Relaxed structures: TiMo3S5Se3

In TiMo3S5Se3, one Se atom in 6 (site 2 of 3) was replaced by N, As or Sb. All runs used one cell of 24 atoms, in which the atoms and the lattice relaxed.

TiMo3S5Se3 (Cm), relaxed in r2SCAN+rVV10:
{"group": "Cm", "cell": {"a": 25.575, "b": 3.253, "c": 5.675, "beta": 102.7}, "sites": [["Mo", "2a", 0.1243, 0.5, 0.9678], ["Mo", "2a", 0.3723, 0.5, 0.5387], ["Mo", "2a", 0.3723, 0, 0.0384], ["S", "2a", 0.0618, 0.5, 0.2293], ["S", "2a", 0.0653, 0, 0.7338], ["S", "2a", 0.186, 0.5, 0.3548], ["S", "2a", 0.312, 0, 0.6457], ["S", "2a", 0.312, 0.5, 0.1461], ["Se", "2a", 0.1907, 0, 0.8611], ["Se", "2a", 0.4398, 0.5, 0.2725], ["Se", "2a", 0.4399, 0, 0.7725], ["Ti", "2a", 0.1237, 0, 0.4393]]}

N substituting for Se (site 2 of 3) in TiMo3S5Se3 (Cm), 1 in 6, relaxed in r2SCAN+rVV10:
24
Lattice="0.0002 6.4493 0.0001 -1.1517 -3.2246 5.5063 12.8976 -1.6119 -0.2379" pbc="T T T"
Mo 9.645 -0.002 -0.01
Mo 9.65 3.228 -0.007
Se 7.816 1.614 0.591
Se 7.81 4.837 0.595
Se 1.227 4.837 1.22
S 10.904 -1.609 1.255
S 10.902 1.611 1.254
N 1.959 1.612 1.366
S 4.337 -1.613 1.873
S 4.566 1.612 1.917
Mo 2.71 0.104 2.419
Mo 2.711 3.121 2.419
Ti 9.065 -1.613 2.886
Ti 9.061 1.614 2.885
S 7.37 -0.001 3.379
S 7.366 3.227 3.376
S 10.406 -3.225 4.036
Se 0.659 -0.009 3.963
S 10.408 0.002 4.035
Se 0.66 3.233 3.963
S 3.762 -3.216 4.61
S 3.762 -0.009 4.61
Mo 2.101 1.612 5.23
Mo 2.098 -1.613 5.356

N substituting for Se (site 2 of 3) in TiMo3S5Se3 (Cm), 1 in 6, relaxed in rVV10:
24
Lattice="0.0001 6.5352 -0.0001 -1.1689 -3.2677 5.577 12.9137 -1.6336 -0.2778" pbc="T T T"
Mo 9.654 -0.001 -0.031
Mo 9.659 3.272 -0.027
Se 7.79 1.636 0.565
Se 7.782 4.902 0.571
S 10.933 -1.63 1.245
S 10.931 1.633 1.243
Se 1.193 4.9 1.226
N 1.956 1.633 1.379
S 4.355 -1.635 1.893
S 4.592 1.632 1.939
Mo 2.707 0.103 2.445
Mo 2.708 3.162 2.445
Ti 9.079 -1.635 2.879
Ti 9.074 1.637 2.878
S 7.366 -0.001 3.389
S 7.361 3.271 3.387
Se 0.618 -0.01 4.006
Se 0.619 3.275 4.005
S 10.422 -3.267 4.059
S 10.422 0.002 4.058
S 3.771 -3.26 4.663
S 3.77 -0.01 4.663
Mo 2.09 1.633 5.292
Mo 2.086 -1.635 5.418

As substituting for Se (site 2 of 3) in TiMo3S5Se3 (Cm), 1 in 6, relaxed in r2SCAN+rVV10:
24
Lattice="0.0002 6.5265 0 -1.1429 -3.2632 5.5751 12.6382 -1.6313 -0.2731" pbc="T T T"
Mo 9.458 0 -0.035
Mo 9.47 3.264 -0.031
Se 7.644 1.635 0.595
Se 7.644 4.892 0.595
S 10.698 -1.623 1.237
As 1.227 1.632 1.242
S 10.698 1.624 1.236
Se 1.248 4.895 1.248
S 4.355 -1.632 1.863
S 4.354 1.632 1.877
Mo 2.715 0.003 2.51
Mo 2.715 3.26 2.511
Ti 8.872 -1.631 2.913
Ti 8.872 1.631 2.913
S 7.187 0 3.419
S 7.185 3.264 3.416
Se 0.681 -0.003 4.026
Se 0.681 3.266 4.026
S 10.21 -3.263 4.064
S 10.214 0.001 4.053
S 3.778 -3.275 4.673
S 3.778 0.012 4.673
Mo 2.137 -1.632 5.305
Mo 2.124 1.632 5.297

As substituting for Se (site 2 of 3) in TiMo3S5Se3 (Cm), 1 in 6, relaxed in rVV10:
24
Lattice="0.0001 6.6111 0 -1.1561 -3.3056 5.6468 12.7024 -1.6526 -0.2936" pbc="T T T"
Mo 9.503 0.001 -0.043
Mo 9.516 3.306 -0.038
Se 7.654 1.657 0.587
Se 7.654 4.956 0.587
S 10.76 -1.644 1.242
S 10.761 1.645 1.241
As 1.198 1.652 1.252
Se 1.233 4.958 1.26
S 4.394 -1.653 1.888
S 4.392 1.652 1.901
Mo 2.732 0.005 2.54
Mo 2.732 3.3 2.541
Ti 8.92 -1.652 2.924
Ti 8.921 1.653 2.924
S 7.218 0 3.446
S 7.216 3.306 3.442
S 10.264 -3.305 4.102
Se 0.66 -0.003 4.075
S 10.268 0.001 4.09
Se 0.66 3.308 4.075
S 3.809 -3.316 4.73
S 3.809 0.01 4.73
Mo 2.146 -1.653 5.375
Mo 2.135 1.652 5.366

Sb substituting for Se (site 2 of 3) in TiMo3S5Se3 (Cm), 1 in 6, relaxed in r2SCAN+rVV10:
24
Lattice="-0.0002 6.5331 0 -1.1445 -3.2665 5.5822 12.7444 -1.6337 -0.2557" pbc="T T T"
Mo 9.519 0.001 -0.025
Mo 9.529 3.266 -0.028
Se 7.707 1.638 0.61
Se 7.707 4.895 0.609
S 10.752 -1.626 1.249
Sb 0.991 1.632 1.191
S 10.754 1.627 1.249
Se 1.317 4.899 1.259
S 4.428 -1.634 1.885
S 4.397 1.633 1.886
Mo 2.789 -0.003 2.533
Mo 2.789 3.269 2.533
Ti 8.933 -1.627 2.927
Ti 8.935 1.628 2.928
S 7.248 0 3.432
S 7.248 3.266 3.432
Se 0.746 0 4.046
Se 0.746 3.265 4.046
S 10.267 -3.266 4.08
S 10.283 0 4.067
S 3.852 -3.273 4.688
S 3.852 0.006 4.688
Mo 2.213 -1.634 5.315
Mo 2.195 1.633 5.317

Sb substituting for Se (site 2 of 3) in TiMo3S5Se3 (Cm), 1 in 6, relaxed in rVV10:
24
Lattice="-0.0001 6.6143 0 -1.1574 -3.3072 5.6518 12.826 -1.6538 -0.2715" pbc="T T T"
Mo 9.575 0.002 -0.03
Mo 9.589 3.307 -0.033
Se 7.73 1.659 0.607
Se 7.73 4.957 0.605
Sb 0.953 1.652 1.197
S 10.825 -1.647 1.26
S 10.827 1.648 1.26
Se 1.308 4.96 1.27
S 4.474 -1.654 1.911
S 4.449 1.653 1.91
Mo 2.813 0.001 2.56
Mo 2.813 3.304 2.561
Ti 8.993 -1.647 2.946
Ti 8.996 1.648 2.947
S 7.29 0.001 3.462
S 7.29 3.308 3.461
S 10.335 -3.306 4.118
Se 0.73 0.001 4.094
S 10.352 0.001 4.107
Se 0.73 3.304 4.094
S 3.891 -3.311 4.743
S 3.891 0.003 4.743
Mo 2.227 -1.655 5.387
Mo 2.212 1.652 5.384
